Relaxed structures: InGaN2

Films of InGaN2 with (11-20) faces were cut to different thicknesses. Each has the bulk's composition, and bare surfaces. Indices refer to the conventional cell of the ordered crystal (P3m1). The in-plane lattice was held at the bulk's, and all atoms relaxed.

The (11-20) surface of InGaN2 (P3m1), 5.0 Å film, relaxed in PBEsol (Quantum ESPRESSO):
12
Lattice="5.4931 0 0 0 5.8036 0 0 0 16.3542" pbc="T T F"
N 0.849 2.829 6.374
In 5.425 4.678 6.543
N 3.372 4.846 6.573
Ga 2.627 3.136 6.774
Ga 2.782 0.028 8.177
In 0.055 1.919 8.177
N 3.371 1.933 8.177
N 0.83 5.769 8.177
Ga 2.627 3.136 9.581
In 5.425 4.678 9.811
N 3.372 4.846 9.781
N 0.849 2.829 9.98

The (11-20) surface of InGaN2 (P3m1), 6.7 Å film, relaxed in PBEsol (Quantum ESPRESSO):
16
Lattice="5.4931 0 0 0 5.8036 0 0 0 18.0312" pbc="T T F"
N 0.856 2.844 6.348
In 5.431 4.681 6.567
N 3.383 4.816 6.642
Ga 2.61 3.126 6.864
Ga 2.759 0.037 8.137
In 0.019 1.928 8.078
N 3.351 1.934 8.192
N 0.816 5.782 8.155
N 3.351 4.836 9.84
N 0.816 2.88 9.876
Ga 2.759 2.939 9.895
In 0.019 4.83 9.953
Ga 2.61 0.225 11.168
N 3.383 1.914 11.39
In 5.431 1.78 11.464
N 0.856 5.746 11.683

The (11-20) surface of InGaN2 (P3m1), 8.4 Å film, relaxed in PBEsol (Quantum ESPRESSO):
20
Lattice="5.4931 0 0 0 5.8036 0 0 0 19.7083" pbc="T T F"
N 0.863 2.837 6.331
In 5.432 4.675 6.529
N 3.388 4.815 6.665
Ga 2.606 3.13 6.872
In 0.02 1.933 8.075
N 0.816 5.79 8.111
Ga 2.757 0.024 8.187
N 3.348 1.93 8.221
N 0.795 2.874 9.854
Ga 2.742 2.927 9.854
In 0.002 4.846 9.854
N 3.319 4.859 9.854
Ga 2.757 0.024 11.521
N 3.348 1.93 11.488
In 0.02 1.933 11.634
N 0.816 5.79 11.598
Ga 2.606 3.13 12.836
N 3.388 4.815 13.043
In 5.432 4.675 13.179
N 0.863 2.837 13.377

The (11-20) surface of InGaN2 (P3m1), 10.1 Å film, relaxed in PBEsol (Quantum ESPRESSO):
24
Lattice="5.4931 0 0 0 5.8036 0 0 0 21.3854" pbc="T T F"
N 0.872 2.836 6.315
In 5.441 4.673 6.526
N 3.399 4.805 6.7
Ga 2.607 3.124 6.89
In 0.011 1.929 8.046
N 0.818 5.792 8.103
Ga 2.756 0.027 8.202
N 3.347 1.928 8.238
N 0.792 2.888 9.811
In 5.492 4.852 9.849
Ga 2.732 2.921 9.896
N 3.319 4.85 9.885
Ga 2.732 0.019 11.489
N 3.319 1.948 11.501
In 5.492 1.95 11.537
N 0.792 5.79 11.574
N 3.347 4.83 13.147
Ga 2.756 2.929 13.183
N 0.818 2.891 13.282
In 0.011 4.831 13.34
Ga 2.607 0.222 14.495
N 3.399 1.903 14.685
In 5.441 1.771 14.859
N 0.872 5.738 15.07
